Crystal record: Mg17Gd6Sn6C (Fm-3m)

The starting structure is that of Mg23Nd6C (Fm-3m), with Nd replaced by Gd, and the Mg on one of its sites replaced by Sn.

VASP relaxed the atoms and the lattice in PBE+U, with PBE PAW potentials (C, Mg, Sn_d, Gd), a 520 eV cutoff, Gaussian smearing of 0.1 eV, U = 6 eV on Gd f and 3×3×3 k-points along the computed cell's own vectors. The spins are collinear and spin–orbit coupling is left out, so no moment has an orbital part. An atom's moment is the part within a sphere round it, so the atoms' moments needn't add up to the cell's. In a test, a search of spin orders like the one below ended with antiparallel spins for three in four known antiferromagnets, and with parallel ones for seven in eight ferromagnets.

Computing times, on virtual CPUs of a shared Intel Xeon server
Method | k-points | Work | Runs | Total CPU time
PBE+U (VASP) | 3×3×3 | 1 cell of 30 atoms, relaxed | 6 | 11 h
A total includes any relaxation, mostly from another method's geometry, and further runs for band edges, spin states, other properties or references, whose cells and meshes can differ.

The PBE+U formation energy is against the pure elements, each relaxed by the same method, and has no fitted corrections. In a test on known compounds, such values lay typically 0.05 eV per atom from measured enthalpies, and over 0.18 in one case of ten. It doesn't show whether the crystal is stable against other compounds.

The crystal is cubic (Fm-3m). Its 30-atom cell in extended XYZ format, in Å:
30
Lattice="0 7.0984 7.0984 7.0984 0 7.0984 7.0984 7.0984 0" pbc="T T T"
C 0 0 0
Mg 9.536 9.536 11.759
Mg 9.536 11.759 9.536
Mg 11.759 9.536 9.536
Mg 11.759 11.759 11.759
Mg 4.661 4.661 2.438
Mg 4.661 2.438 4.661
Mg 2.438 4.661 4.661
Mg 2.438 2.438 2.438
Mg 5.455 5.455 8.741
Mg 5.455 8.741 5.455
Mg 8.741 5.455 5.455
Mg 8.741 8.741 8.741
Mg 8.741 8.741 5.455
Mg 8.741 5.455 8.741
Mg 5.455 8.741 8.741
Mg 5.455 5.455 5.455
Mg 7.098 7.098 7.098
Sn 3.549 3.549 0
Sn 3.549 7.098 3.549
Sn 7.098 3.549 3.549
Sn 3.549 3.549 7.098
Sn 3.549 0 3.549
Sn 0 3.549 3.549
Gd 7.098 7.098 11.655
Gd 7.098 2.542 7.098
Gd 2.542 7.098 7.098
Gd 7.098 7.098 2.542
Gd 7.098 11.655 7.098
Gd 11.655 7.098 7.098

Spin moments in μB, in the same order of atoms:
PBE+U: 0.00 0.00 0.00 0.00 0.00 0.00 0.00 0.00 0.00 0.00 0.00 0.00 0.00 0.00 0.00 0.00 0.00 0.00 0.01 0.00 −0.01 0.01 0.00 −0.01 6.98 6.98 −6.98 6.98 −6.98 −6.98

Net spin moment of the 30-atom cell: PBE+U gives 0.00 μB
Formation energy: PBE+U gives −0.226 eV/atom
Volume: PBE+U gives 23.84 Å³ per atom

In PBE+U the state given has antiparallel spins that cancel, and no gap or one of under 0.1 eV. Its spins started with sizes of 7 μB on Gd. The crystal was first relaxed from a start with parallel spins, and two other patterns of signs were then tried at that geometry. The lower lay 6 meV per atom of Gd below the first state, so it was relaxed in its turn and is the one given. The first had parallel spins, with a net moment of 43.72 μB for this cell. So small a difference leaves the true order open. The relaxation kept the symmetry of the atoms and their starting spins. Any distortions of under 0.02 Å were then averaged out.